Relaxed structures: LaRhNiSi2

Films of LaRhNiSi2 with (100) faces were cut to different thicknesses. Each has the bulk's composition, and bare surfaces. The in-plane lattice was held at the bulk's, and all atoms relaxed.

LaRhNiSi2 (I-4m2), relaxed in PBEsol (Quantum ESPRESSO):
{"group": "I-4m2", "cell": {"a": 4.063, "c": 10.037}, "sites": [["La", "2a", 0, 0, 0], ["Ni", "2d", 0, 0.5, 0.75], ["Rh", "2c", 0, 0.5, 0.25], ["Si", "4e", 0, 0, 0.372]]}

The (100) surface of LaRhNiSi2 (I-4m2), 4.1 Å film, relaxed in r2SCAN (VASP):
10
Lattice="10.0782 0 0 0 4.1076 0 0 0 15.032" pbc="T T F"
Si 8.898 2.054 6.147
Rh 7.819 0 6.401
Si 1.407 2.054 6.677
La 4.772 2.054 6.718
Ni 2.299 0 7.09
Ni 7.338 2.054 7.942
La 9.811 0 8.314
Si 6.446 0 8.355
Rh 2.78 2.054 8.631
Si 3.859 0 8.885

The (100) surface of LaRhNiSi2 (I-4m2), 4.1 Å film, relaxed in PBEsol (Quantum ESPRESSO):
10
Lattice="10.0366 0 0 0 4.0626 0 0 0 15.032" pbc="T T F"
Si 8.883 2.031 6.139
Rh 7.762 0 6.385
Si 1.391 2.031 6.676
La 4.738 2.031 6.729
Ni 2.319 0 7.086
Ni 7.337 2.031 7.946
La 9.756 0 8.303
Si 6.409 0 8.356
Rh 2.744 2.031 8.647
Si 3.864 0 8.893

The (100) surface of LaRhNiSi2 (I-4m2), 6.1 Å film, relaxed in r2SCAN (VASP):
15
Lattice="10.0782 0 0 0 4.1076 0 0 0 17.064" pbc="T T F"
La 5.129 2.054 6.336
Si 1.548 2.054 6.438
Si 8.568 2.054 6.423
Rh 7.544 0 6.66
Ni 2.451 0 6.764
Si 3.834 0 8.532
Si 6.228 0 8.532
La 10.032 0 8.532
Rh 2.628 2.054 8.532
Ni 7.423 2.054 8.532
Ni 2.451 0 10.299
Rh 7.544 0 10.404
Si 1.548 2.054 10.626
Si 8.568 2.054 10.641
La 5.129 2.054 10.728

The (100) surface of LaRhNiSi2 (I-4m2), 6.1 Å film, relaxed in PBEsol (Quantum ESPRESSO):
15
Lattice="10.0366 0 0 0 4.0626 0 0 0 17.064" pbc="T T F"
La 5.112 2.031 6.429
Si 1.405 2.031 6.496
Si 8.651 2.031 6.453
Rh 7.565 0 6.662
Ni 2.38 0 6.8
Si 3.829 0 8.532
Si 6.234 0 8.532
La 9.975 0 8.532
Rh 2.6 2.031 8.532
Ni 7.427 2.031 8.532
Ni 2.38 0 10.264
Rh 7.565 0 10.402
Si 1.405 2.031 10.568
La 5.112 2.031 10.635
Si 8.651 2.031 10.611

The (100) surface of LaRhNiSi2 (I-4m2), 8.1 Å film, relaxed in r2SCAN (VASP):
20
Lattice="10.0782 0 0 0 4.1076 0 0 0 19.096" pbc="T T F"
Si 8.33 2.054 6.328
Si 1.802 2.054 6.373
La 5.097 2.054 6.37
Rh 7.38 0 6.7
Ni 2.653 0 6.772
La 10.059 0 8.108
Rh 2.628 2.054 8.58
Ni 7.429 2.054 8.574
Si 3.821 0 8.706
Si 6.23 0 8.692
Si 1.191 2.054 10.404
Si 8.861 2.054 10.39
Ni 2.389 0 10.522
Rh 7.668 0 10.516
La 5.02 2.054 10.988
Ni 7.692 2.054 12.324
Rh 2.341 2.054 12.396
La 0.058 0 12.726
Si 6.841 0 12.723
Si 3.291 0 12.768

The (100) surface of LaRhNiSi2 (I-4m2), 8.1 Å film, relaxed in PBEsol (Quantum ESPRESSO):
20
Lattice="10.0366 0 0 0 4.0626 0 0 0 19.096" pbc="T T F"
Si 1.704 2.031 6.398
La 5.078 2.031 6.434
Si 8.38 2.031 6.353
Rh 7.378 0 6.71
Ni 2.605 0 6.786
La 10.018 0 8.172
Rh 2.606 2.031 8.578
Ni 7.413 2.031 8.575
Si 3.809 0 8.697
Si 6.21 0 8.688
Si 1.192 2.031 10.408
Si 8.827 2.031 10.398
Ni 2.395 0 10.521
Rh 7.624 0 10.518
La 5 2.031 10.924
Ni 7.623 2.031 12.31
Rh 2.36 2.031 12.386
La 0.059 0 12.662
Si 3.361 0 12.743
Si 6.723 0 12.698
